Computed properties of Ta4ReWMnCr (Pmm2)

Ta4ReWMnCr was derived from Ta2WMn (Pmma) by replacing 50% of the W by Re in an ordered pattern, then making a 1 + 1 superlattice of Mn and Cr (010) planes (on the ordered crystal's own axes).

How was it computed?
The geometry is from r2SCAN (our DFT code, 500 eV cutoff) under symmetry constraints. Single-point runs followed with the hybrid HISS+SOC (our DFT code). Values from the hybrid HSE06 (our DFT code) and PBEsol (our DFT code) follow a separate relaxation.

Computing times, on virtual CPUs of a shared AMD EPYC server
Method | k-points | One run
r2SCAN (our DFT code) | 11×8×4 | 1.7 min on 1 CPU
r2SCAN (VASP) | 11×8×4 | not given
PBEsol (our DFT code) | 11×8×4 | 63 s on 1 CPU
TM (VASP) | 11×8×4 | not given
r2SCAN+rVV10 (our DFT code) | 11×8×4 | 79 s on 1 CPU
HISS+SOC (our DFT code) | 10×8×4 | 5.7 min on 16 CPUs
HSE06 (our DFT code) | 10×8×4 | 78 s on 6 CPUs
One run is the wall time to compute the 8-atom cell from scratch, at fixed geometry with those k-points, plus any analysis of its bands, orbitals and charges, which differs between methods.

The properties listed below are for a state with no moment on Cr or Mn. The formation energy's elemental references include antiferromagnetic fcc Mn. HSE06 tends to make a metal's bands too wide and its moments too large, so a GGA is often nearer to measurement. HISS+SOC tends to make a metal's bands too wide and its moments too large, so a GGA is often nearer to measurement. HISS is a doubly range-separated hybrid on PBE, with exact exchange only at middle range. The density of states is a broadened average over interpolated bands, and can be 20% or more from the value at the Fermi level itself.

Where are the atoms?
data_Ta4ReWMnCr
_symmetry_space_group_name_H-M 'Pmm2'
_symmetry_Int_Tables_number 25
_cell_length_a 3.142
_cell_length_b 4.46
_cell_length_c 8.859
_cell_angle_alpha 90
_cell_angle_beta 90
_cell_angle_gamma 90
loop_
_atom_site_label
_atom_site_fract_x
_atom_site_fract_y
_atom_site_fract_z
Cr1 0.5 0 0.1208
Mn1 0.5 0.5 0.8764
Ta1 0 0 0.8811
Ta2 0 0.5 0.1147
Ta3 0 0 0.3702
Ta4 0 0.5 0.6345
Re1 0.5 0 0.6298
W1 0.5 0.5 0.3725

What does the calculation predict?
Method | Formation energy (eV/atom) | Volume per atom (Å³) | Density of states within 0.4 eV of E_F (states/eV per atom)
r2SCAN | −0.141 | 15.52 | 0.57
HSE06 | 0.050 | 15.45 | 0.48
PBEsol | −0.183 | 15.25 | 0.59
HISS+SOC | n/a | n/a | 0.39

It has no band gap in r2SCAN. It has none in HISS+SOC or HSE06 either.

What is known of its stability?
At 0 K, PBEsol finds no imaginary vibration at the zone centre.